Relaxed structures: Rb2KAu3Bi2

In Rb2KAu3Bi2, one Bi atom in 8 was replaced by Se, Sn or Te. All runs used one cell of 32 atoms, in which the atoms and the lattice relaxed.

Rb2KAu3Bi2 (R-3m), relaxed in r2SCAN (our DFT code):
{"group": "R-3m", "cell": {"a": 6.499, "c": 22.335}, "sites": [["Au", "9d", 0, 0.5, 0.5], ["Bi", "6c", 0, 0, 0.2573], ["K", "3a", 0, 0, 0], ["Rb", "6c", 0, 0, 0.4211]]}

Rb2KAu3Bi2 (R-3m), relaxed in PBEsol (our DFT code):
{"group": "R-3m", "cell": {"a": 6.36, "c": 22.263}, "sites": [["Au", "9d", 0, 0.5, 0.5], ["Bi", "6c", 0, 0, 0.2586], ["K", "3a", 0, 0, 0], ["Rb", "6c", 0, 0, 0.4209]]}

Rb2KAu3Bi2 (R-3m), relaxed in r2SCAN+rVV10 (our DFT code):
{"group": "R-3m", "cell": {"a": 6.38, "c": 22.194}, "sites": [["Au", "9d", 0, 0.5, 0.5], ["Bi", "6c", 0, 0, 0.2592], ["K", "3a", 0, 0, 0], ["Rb", "6c", 0, 0, 0.4215]]}

Rb2KAu3Bi2 (R-3m), relaxed in LDA (SIESTA):
{"group": "R-3m", "cell": {"a": 6.159, "c": 22.03}, "sites": [["Au", "9d", 0, 0.5, 0.5], ["Bi", "6c", 0, 0, 0.2638], ["K", "3a", 0, 0, 0], ["Rb", "6c", 0, 0, 0.4216]]}

Se substituting for Bi in Rb2KAu3Bi2 (R-3m), 1 in 8, relaxed in r2SCAN (our DFT code):
{"group": "R3m", "cell": {"a": 13.076, "c": 22.22}, "sites": [["Au", "9b", 0.0708, 0.1416, 0.1491], ["Au", "9b", 0.1558, 0.0779, 0.8364], ["Au", "18c", 0.0144, 0.2555, 0.4973], ["Bi", "3a", 0, 0, 0.7389], ["Bi", "9b", 0.1699, 0.3397, 0.0811], ["Bi", "9b", 0.1721, 0.3443, 0.5929], ["K", "3a", 0, 0, 0.9908], ["K", "9b", 0.1706, 0.3411, 0.3525], ["Rb", "3a", 0, 0, 0.4128], ["Rb", "3a", 0, 0, 0.5753], ["Rb", "9b", 0.0026, 0.5013, 0.4217], ["Rb", "9b", 0.1804, 0.3608, 0.9131], ["Se", "3a", 0, 0, 0.2578]]}

Se substituting for Bi in Rb2KAu3Bi2 (R-3m), 1 in 8, relaxed in PBEsol (our DFT code):
{"group": "R3m", "cell": {"a": 12.803, "c": 22.096}, "sites": [["Au", "9b", 0.074, 0.1481, 0.1581], ["Au", "9b", 0.1554, 0.0777, 0.8373], ["Au", "18c", 0.0179, 0.2618, 0.4951], ["Bi", "3a", 0, 0, 0.7378], ["Bi", "9b", 0.1671, 0.3342, 0.0804], ["Bi", "9b", 0.1707, 0.3415, 0.5947], ["K", "3a", 0, 0, 0.9884], ["K", "9b", 0.1743, 0.3486, 0.3485], ["Rb", "3a", 0, 0, 0.4123], ["Rb", "3a", 0, 0, 0.5738], ["Rb", "9b", 0.0022, 0.5011, 0.4215], ["Rb", "9b", 0.1754, 0.3508, 0.9141], ["Se", "3a", 0, 0, 0.2536]]}

Se substituting for Bi in Rb2KAu3Bi2 (R-3m), 1 in 8, relaxed in r2SCAN+rVV10 (our DFT code):
{"group": "R3m", "cell": {"a": 12.779, "c": 22.059}, "sites": [["Au", "9b", 0.0724, 0.1447, 0.1538], ["Au", "9b", 0.1582, 0.0791, 0.8367], ["Au", "18c", 0.012, 0.2559, 0.4985], ["Bi", "3a", 0, 0, 0.7385], ["Bi", "9b", 0.1691, 0.3381, 0.0789], ["Bi", "9b", 0.1708, 0.3416, 0.5957], ["K", "3a", 0, 0, 0.9953], ["K", "9b", 0.1676, 0.3351, 0.3393], ["Rb", "3a", 0, 0, 0.4169], ["Rb", "3a", 0, 0, 0.5765], ["Rb", "9b", 0.0044, 0.5022, 0.4223], ["Rb", "9b", 0.1778, 0.3556, 0.9127], ["Se", "3a", 0, 0, 0.2634]]}

Se substituting for Bi in Rb2KAu3Bi2 (R-3m), 1 in 8, relaxed in HSE06 (our DFT code):
{"group": "R3m", "cell": {"a": 13.225, "c": 22.266}, "sites": [["Au", "9b", 0.072, 0.144, 0.1503], ["Au", "9b", 0.1575, 0.0788, 0.8368], ["Au", "18c", 0.0086, 0.2503, 0.4983], ["Bi", "3a", 0, 0, 0.7417], ["Bi", "9b", 0.1684, 0.3368, 0.0803], ["Bi", "9b", 0.1699, 0.3398, 0.5904], ["K", "3a", 0, 0, 0.9902], ["K", "9b", 0.1738, 0.3476, 0.3563], ["Rb", "3a", 0, 0, 0.4082], ["Rb", "3a", 0, 0, 0.5769], ["Rb", "9b", 0.0003, 0.5002, 0.4201], ["Rb", "9b", 0.1783, 0.3566, 0.9144], ["Se", "3a", 0, 0, 0.2476]]}

Se substituting for Bi in Rb2KAu3Bi2 (R-3m), 1 in 8, relaxed in LDA (SIESTA):
{"group": "R3m", "cell": {"a": 12.212, "c": 22.024}, "sites": [["Au", "9b", 0.077, 0.154, 0.16], ["Au", "9b", 0.1653, 0.0827, 0.8335], ["Au", "18c", 0.0837, 0.4131, 0.1695], ["Bi", "3a", 0, 0, 0.7345], ["Bi", "9b", 0.1676, 0.3351, 0.0696], ["Bi", "9b", 0.1685, 0.337, 0.5979], ["K", "3a", 0, 0, 0.0002], ["K", "9b", 0.0017, 0.5008, 0.0005], ["Rb", "3a", 0, 0, 0.4196], ["Rb", "3a", 0, 0, 0.5781], ["Rb", "9b", 0.0041, 0.5021, 0.4213], ["Rb", "9b", 0.1746, 0.3492, 0.9122], ["Se", "3a", 0, 0, 0.2655]]}

Sn substituting for Bi in Rb2KAu3Bi2 (R-3m), 1 in 8, relaxed in r2SCAN (our DFT code):
{"group": "R3m", "cell": {"a": 13.043, "c": 22.334}, "sites": [["Au", "9b", 0.1016, 0.2031, 0.1829], ["Au", "9b", 0.1804, 0.0902, 0.8284], ["Au", "18c", 0.0068, 0.2526, 0.4985], ["Bi", "3a", 0, 0, 0.7464], ["Bi", "9b", 0.0009, 0.5004, 0.2598], ["Bi", "9b", 0.1709, 0.3418, 0.076], ["K", "3a", 0, 0, 0.9591], ["K", "9b", 0.0007, 0.5003, 0.0047], ["Rb", "3a", 0, 0, 0.4168], ["Rb", "3a", 0, 0, 0.5786], ["Rb", "9b", 0.1686, 0.3371, 0.9141], ["Rb", "9b", 0.1748, 0.3496, 0.7562], ["Sn", "3a", 0, 0, 0.2422]]}

Sn substituting for Bi in Rb2KAu3Bi2 (R-3m), 1 in 8, relaxed in PBEsol (our DFT code):
{"group": "R3m", "cell": {"a": 12.781, "c": 22.226}, "sites": [["Au", "9b", 0.1044, 0.2087, 0.1829], ["Au", "9b", 0.1678, 0.0839, 0.832], ["Au", "18c", 0.0117, 0.2556, 0.4968], ["Bi", "3a", 0, 0, 0.7412], ["Bi", "9b", 0.1683, 0.3367, 0.5938], ["Bi", "9b", 0.1714, 0.3429, 0.0748], ["K", "3a", 0, 0, 0.9706], ["K", "9b", 0.167, 0.334, 0.3378], ["Rb", "3a", 0, 0, 0.4142], ["Rb", "3a", 0, 0, 0.5764], ["Rb", "9b", 0.1689, 0.3379, 0.9145], ["Rb", "9b", 0.1738, 0.3475, 0.7563], ["Sn", "3a", 0, 0, 0.2407]]}

Sn substituting for Bi in Rb2KAu3Bi2 (R-3m), 1 in 8, relaxed in r2SCAN+rVV10 (our DFT code):
{"group": "R3m", "cell": {"a": 12.802, "c": 22.146}, "sites": [["Au", "9b", 0.1027, 0.2054, 0.1827], ["Au", "9b", 0.1694, 0.0847, 0.8322], ["Au", "18c", 0.0096, 0.2535, 0.4968], ["Bi", "3a", 0, 0, 0.7416], ["Bi", "9b", 0.1671, 0.3342, 0.5943], ["Bi", "9b", 0.1705, 0.3411, 0.0736], ["K", "3a", 0, 0, 0.9746], ["K", "9b", 0.1668, 0.3336, 0.3363], ["Rb", "3a", 0, 0, 0.4158], ["Rb", "3a", 0, 0, 0.5767], ["Rb", "9b", 0.1678, 0.3357, 0.9133], ["Rb", "9b", 0.1729, 0.3457, 0.7568], ["Sn", "3a", 0, 0, 0.2432]]}

Sn substituting for Bi in Rb2KAu3Bi2 (R-3m), 1 in 8, relaxed in HSE06 (our DFT code):
{"group": "R3m", "cell": {"a": 13.186, "c": 22.369}, "sites": [["Au", "9b", 0.1003, 0.2006, 0.1813], ["Au", "9b", 0.1724, 0.0862, 0.8304], ["Au", "18c", 0.007, 0.2524, 0.4989], ["Bi", "3a", 0, 0, 0.7447], ["Bi", "9b", 0.1678, 0.3356, 0.5912], ["Bi", "9b", 0.171, 0.342, 0.0778], ["K", "3a", 0, 0, 0.9651], ["K", "9b", 0.1673, 0.3346, 0.3367], ["Rb", "3a", 0, 0, 0.4133], ["Rb", "3a", 0, 0, 0.5785], ["Rb", "9b", 0.1693, 0.3386, 0.9156], ["Rb", "9b", 0.174, 0.348, 0.7549], ["Sn", "3a", 0, 0, 0.241]]}

Sn substituting for Bi in Rb2KAu3Bi2 (R-3m), 1 in 8, relaxed in LDA (SIESTA):
{"group": "R3m", "cell": {"a": 12.439, "c": 21.87}, "sites": [["Au", "9b", 0.1033, 0.2065, 0.1827], ["Au", "9b", 0.1646, 0.0823, 0.8334], ["Au", "18c", 0.0105, 0.254, 0.4965], ["Bi", "3a", 0, 0, 0.7355], ["Bi", "9b", 0.1677, 0.3354, 0.5984], ["Bi", "9b", 0.1699, 0.3397, 0.0693], ["K", "3a", 0, 0, 0.9795], ["K", "9b", 0.1669, 0.3338, 0.3352], ["Rb", "3a", 0, 0, 0.4156], ["Rb", "3a", 0, 0, 0.5756], ["Rb", "9b", 0.1677, 0.3354, 0.9128], ["Rb", "9b", 0.1722, 0.3443, 0.7571], ["Sn", "3a", 0, 0, 0.2481]]}

Te substituting for Bi in Rb2KAu3Bi2 (R-3m), 1 in 8, spin-polarized, relaxed in r2SCAN (our DFT code):
{"group": "R3m", "cell": {"a": 13.101, "c": 22.362}, "sites": [["Au", "9b", 0.0703, 0.1407, 0.1465], ["Au", "9b", 0.1578, 0.0789, 0.8363], ["Au", "18c", 0.0139, 0.2552, 0.4975], ["Bi", "3a", 0, 0, 0.7411], ["Bi", "9b", 0.1707, 0.3413, 0.0811], ["Bi", "9b", 0.1712, 0.3423, 0.5926], ["K", "3a", 0, 0, 0.992], ["K", "9b", 0.0025, 0.5013, 0.0165], ["Rb", "3a", 0, 0, 0.4226], ["Rb", "3a", 0, 0, 0.5796], ["Rb", "9b", 0.0031, 0.5015, 0.4205], ["Rb", "9b", 0.1749, 0.3497, 0.9119], ["Te", "3a", 0, 0, 0.2637]]}

Te substituting for Bi in Rb2KAu3Bi2 (R-3m), 1 in 8, spin-polarized, relaxed in PBEsol (our DFT code):
{"group": "R3m", "cell": {"a": 12.817, "c": 22.214}, "sites": [["Au", "9b", 0.0733, 0.1467, 0.1555], ["Au", "9b", 0.1558, 0.0779, 0.8372], ["Au", "18c", 0.0177, 0.2614, 0.4951], ["Bi", "3a", 0, 0, 0.7388], ["Bi", "9b", 0.1681, 0.3362, 0.0801], ["Bi", "9b", 0.1704, 0.3407, 0.5941], ["K", "3a", 0, 0, 0.991], ["K", "9b", 0.1703, 0.3405, 0.347], ["Rb", "3a", 0, 0, 0.4205], ["Rb", "3a", 0, 0, 0.5775], ["Rb", "9b", 0.0028, 0.5014, 0.4205], ["Rb", "9b", 0.1717, 0.3434, 0.9127], ["Te", "3a", 0, 0, 0.2608]]}

Te substituting for Bi in Rb2KAu3Bi2 (R-3m), 1 in 8, spin-polarized, relaxed in r2SCAN+rVV10 (our DFT code):
{"group": "R3m", "cell": {"a": 12.829, "c": 22.176}, "sites": [["Au", "9b", 0.0721, 0.1441, 0.1509], ["Au", "9b", 0.1594, 0.0797, 0.8367], ["Au", "18c", 0.0119, 0.2554, 0.498], ["Bi", "3a", 0, 0, 0.7403], ["Bi", "9b", 0.1698, 0.3397, 0.5949], ["Bi", "9b", 0.1699, 0.3398, 0.0785], ["K", "3a", 0, 0, 0.9957], ["K", "9b", 0.0025, 0.5012, 0.0084], ["Rb", "3a", 0, 0, 0.4242], ["Rb", "3a", 0, 0, 0.5796], ["Rb", "9b", 0.0039, 0.5019, 0.4212], ["Rb", "9b", 0.1731, 0.3462, 0.9114], ["Te", "3a", 0, 0, 0.2659]]}

Te substituting for Bi in Rb2KAu3Bi2 (R-3m), 1 in 8, spin-polarized, relaxed in HSE06 (our DFT code):
{"group": "R3m", "cell": {"a": 13.267, "c": 22.387}, "sites": [["Au", "9b", 0.0704, 0.1408, 0.1449], ["Au", "9b", 0.1592, 0.0796, 0.8361], ["Au", "18c", 0.0077, 0.2502, 0.4991], ["Bi", "3a", 0, 0, 0.743], ["Bi", "9b", 0.1698, 0.3396, 0.5899], ["Bi", "9b", 0.1702, 0.3404, 0.0805], ["K", "3a", 0, 0, 0.9905], ["K", "9b", 0.1677, 0.3354, 0.3548], ["Rb", "3a", 0, 0, 0.4181], ["Rb", "3a", 0, 0, 0.5805], ["Rb", "9b", 0.0013, 0.5007, 0.4191], ["Rb", "9b", 0.1746, 0.3493, 0.9136], ["Te", "3a", 0, 0, 0.2562]]}

Te substituting for Bi in Rb2KAu3Bi2 (R-3m), 1 in 8, spin-polarized, relaxed in LDA (SIESTA):
{"group": "R3m", "cell": {"a": 12.249, "c": 22.128}, "sites": [["Au", "9b", 0.0769, 0.1537, 0.1581], ["Au", "9b", 0.1678, 0.0839, 0.8325], ["Au", "18c", 0.0838, 0.4109, 0.1697], ["Bi", "3a", 0, 0, 0.7358], ["Bi", "9b", 0.1675, 0.3351, 0.5968], ["Bi", "9b", 0.1684, 0.3367, 0.069], ["K", "3a", 0, 0, 0.002], ["K", "9b", 0.0025, 0.5013, 0.0015], ["Rb", "3a", 0, 0, 0.4271], ["Rb", "3a", 0, 0, 0.5804], ["Rb", "9b", 0.0032, 0.5016, 0.4201], ["Rb", "9b", 0.1701, 0.3402, 0.9111], ["Te", "3a", 0, 0, 0.2692]]}
